Relaxed structures: La2CoSi

In La2CoSi, one La atom in 14 (site 1 of 2) was replaced by Ca, Y or Gd. All runs used one cell of 28 atoms, in which the atoms and the lattice relaxed.

La2CoSi (R3m), relaxed in PBEsol:
{"group": "R3m", "cell": {"a": 4.039, "c": 22.635}, "sites": [["Co", "3a", 0, 0, 0.4145], ["La", "3a", 0, 0, 0.1646], ["La", "3a", 0, 0, 0.9996], ["Si", "3a", 0, 0, 0.7494]]}

La2CoSi (R3m), relaxed in HSE06:
{"group": "R3m", "cell": {"a": 4.159, "c": 23.245}, "sites": [["Co", "3a", 0, 0, 0.4139], ["La", "3a", 0, 0, 0.0066], ["La", "3a", 0, 0, 0.158], ["Si", "3a", 0, 0, 0.7497]]}

Ca substituting for La (site 1 of 2) in La2CoSi (R3m), 1 in 14, relaxed in PBEsol:
{"group": "R3", "cell": {"a": 10.673, "c": 22.606}, "sites": [["Ca", "3a", 0, 0, 0.9963], ["Co", "3a", 0, 0, 0.4137], ["Co", "9b", 0.05, 0.2421, 0.0835], ["Co", "9b", 0.1404, 0.711, 0.4131], ["La", "3a", 0, 0, 0.1643], ["La", "9b", 0.0458, 0.2383, 0.6662], ["La", "9b", 0.0461, 0.2356, 0.8313], ["La", "9b", 0.1436, 0.7188, 0.165], ["La", "9b", 0.1447, 0.718, 0.0002], ["Si", "3a", 0, 0, 0.7489], ["Si", "9b", 0.0514, 0.2388, 0.4171], ["Si", "9b", 0.1474, 0.7154, 0.7483]]}

Ca substituting for La (site 1 of 2) in La2CoSi (R3m), 1 in 14, relaxed in r2SCAN:
{"group": "R3", "cell": {"a": 10.785, "c": 23.317}, "sites": [["Ca", "3a", 0, 0, 0.0017], ["Co", "3a", 0, 0, 0.5877], ["Co", "9b", 0.0446, 0.8077, 0.2534], ["Co", "9b", 0.1416, 0.4247, 0.582], ["La", "3a", 0, 0, 0.8373], ["La", "9b", 0.0516, 0.811, 0.6652], ["La", "9b", 0.0533, 0.8112, 0.5037], ["La", "9b", 0.142, 0.4303, 0.8368], ["La", "9b", 0.1423, 0.429, 0.9987], ["Si", "3a", 0, 0, 0.2505], ["Si", "9b", 0.049, 0.814, 0.9185], ["Si", "9b", 0.1463, 0.428, 0.2503]]}

Ca substituting for La (site 1 of 2) in La2CoSi (R3m), 1 in 14, relaxed in HSE06:
{"group": "R3", "cell": {"a": 10.945, "c": 23.178}, "sites": [["Ca", "3a", 0, 0, 0.9995], ["Co", "3a", 0, 0, 0.5859], ["Co", "9b", 0.0451, 0.8079, 0.2541], ["Co", "9b", 0.1397, 0.4223, 0.5847], ["La", "3a", 0, 0, 0.8412], ["La", "9b", 0.0532, 0.8117, 0.6604], ["La", "9b", 0.0535, 0.8104, 0.507], ["La", "9b", 0.1388, 0.4263, 0.9945], ["La", "9b", 0.1448, 0.4317, 0.8411], ["Si", "3a", 0, 0, 0.2518], ["Si", "9b", 0.0488, 0.8146, 0.9177], ["Si", "9b", 0.1477, 0.4285, 0.2488]]}

Y substituting for La (site 1 of 2) in La2CoSi (R3m), 1 in 14, relaxed in PBEsol:
{"group": "R3", "cell": {"a": 10.663, "c": 22.523}, "sites": [["Co", "3a", 0, 0, 0.5851], ["Co", "9b", 0.0458, 0.8084, 0.2529], ["Co", "9b", 0.1434, 0.4274, 0.5875], ["La", "3a", 0, 0, 0.835], ["La", "9b", 0.0495, 0.8088, 0.5015], ["La", "9b", 0.0504, 0.811, 0.6669], ["La", "9b", 0.1398, 0.4272, 0.0014], ["La", "9b", 0.1463, 0.4316, 0.8346], ["Si", "3a", 0, 0, 0.2521], ["Si", "9b", 0.0491, 0.8122, 0.9176], ["Si", "9b", 0.1436, 0.4276, 0.2493], ["Y", "3a", 0, 0, 0.9957]]}

Y substituting for La (site 1 of 2) in La2CoSi (R3m), 1 in 14, relaxed in r2SCAN:
{"group": "R3", "cell": {"a": 10.781, "c": 23.15}, "sites": [["Co", "3a", 0, 0, 0.4143], ["Co", "9b", 0.0495, 0.2394, 0.0793], ["Co", "9b", 0.142, 0.7122, 0.4143], ["La", "3a", 0, 0, 0.1637], ["La", "9b", 0.0464, 0.2393, 0.6668], ["La", "9b", 0.0474, 0.2357, 0.8308], ["La", "9b", 0.143, 0.7169, 0.1634], ["La", "9b", 0.1445, 0.7181, 0.0009], ["Si", "3a", 0, 0, 0.7484], ["Si", "9b", 0.05, 0.2392, 0.4168], ["Si", "9b", 0.1457, 0.7159, 0.749], ["Y", "3a", 0, 0, 0.0065]]}

Y substituting for La (site 1 of 2) in La2CoSi (R3m), 1 in 14, relaxed in HSE06:
{"group": "R3", "cell": {"a": 10.983, "c": 23.069}, "sites": [["Co", "3a", 0, 0, 0.4144], ["Co", "9b", 0.0482, 0.2382, 0.0798], ["Co", "9b", 0.1418, 0.7131, 0.4128], ["La", "3a", 0, 0, 0.1596], ["La", "9b", 0.0478, 0.2339, 0.8247], ["La", "9b", 0.0487, 0.243, 0.6717], ["La", "9b", 0.1427, 0.7157, 0.0065], ["La", "9b", 0.143, 0.7159, 0.1589], ["Si", "3a", 0, 0, 0.7461], ["Si", "9b", 0.049, 0.2388, 0.4173], ["Si", "9b", 0.1451, 0.7146, 0.75], ["Y", "3a", 0, 0, 0.012]]}

Gd substituting for La (site 1 of 2) in La2CoSi (R3m), 1 in 14, spin-polarized, relaxed in PBEsol:
{"group": "R3", "cell": {"a": 10.667, "c": 22.517}, "sites": [["Co", "3a", 0, 0, 0.5856], ["Co", "9b", 0.0463, 0.8089, 0.2532], ["Co", "9b", 0.1436, 0.4282, 0.5871], ["Gd", "3a", 0, 0, 0.9958], ["La", "3a", 0, 0, 0.8347], ["La", "9b", 0.0492, 0.8098, 0.5016], ["La", "9b", 0.0496, 0.8101, 0.6673], ["La", "9b", 0.141, 0.427, 0.0013], ["La", "9b", 0.1451, 0.4312, 0.8346], ["Si", "3a", 0, 0, 0.2516], ["Si", "9b", 0.0488, 0.8112, 0.917], ["Si", "9b", 0.1433, 0.4277, 0.2498]]}
